Relaxed structures: ThNCl

In ThNCl, a fraction x of the Cl atoms was replaced by Br. Every composition used one cell of 12 atoms with 4 of these sites, and the atoms and the lattice relaxed.

Th4N4BrCl3 (I4mm), relaxed in PBEsol:
{"group": "I4mm", "cell": {"a": 5.73, "c": 14.047}, "sites": [["Br", "2a", 0, 0, 0.0598], ["Cl", "2a", 0, 0, 0.5624], ["Cl", "4b", 0, 0.5, 0.4367], ["N", "8c", 0.2495, 0.2495, 0.2505], ["Th", "2a", 0, 0, 0.3335], ["Th", "2a", 0, 0, 0.8317], ["Th", "4b", 0, 0.5, 0.1687]]}

Th2N2BrCl (P4mm), relaxed in r2SCAN:
{"group": "P4mm", "cell": {"a": 4.088, "c": 7.41}, "sites": [["Br", "1b", 0.5, 0.5, 0.6234], ["Cl", "1a", 0, 0, 0.3599], ["N", "2c", 0, 0.5, 0.0034], ["Th", "1a", 0, 0, 0.8494], ["Th", "1b", 0.5, 0.5, 0.1606]]}

Th2N2BrCl (P4mm), relaxed in PBEsol:
{"group": "P4mm", "cell": {"a": 4.053, "c": 7.192}, "sites": [["Br", "1b", 0.5, 0.5, 0.6215], ["Cl", "1a", 0, 0, 0.3658], ["N", "2c", 0, 0.5, 0.0026], ["Th", "1a", 0, 0, 0.8438], ["Th", "1b", 0.5, 0.5, 0.1636]]}

Th4N4Br3Cl (I4mm), relaxed in PBEsol:
{"group": "I4mm", "cell": {"a": 5.743, "c": 14.64}, "sites": [["Br", "2a", 0, 0, 0.4362], ["Br", "4b", 0, 0.5, 0.063], ["Cl", "2a", 0, 0, 0.9302], ["N", "8c", 0.2496, 0.2496, 0.2508], ["Th", "2a", 0, 0, 0.1724], ["Th", "2a", 0, 0, 0.6731], ["Th", "4b", 0, 0.5, 0.3295]]}

ThNBr (P4/nmm), relaxed in r2SCAN:
{"group": "P4/nmm", "origin": 2, "cell": {"a": 4.072, "c": 8.142}, "sites": [["Br", "2c", 0.25, 0.25, 0.3515], ["N", "2a", 0.25, 0.75, 0], ["Th", "2c", 0.25, 0.25, 0.8577]]}
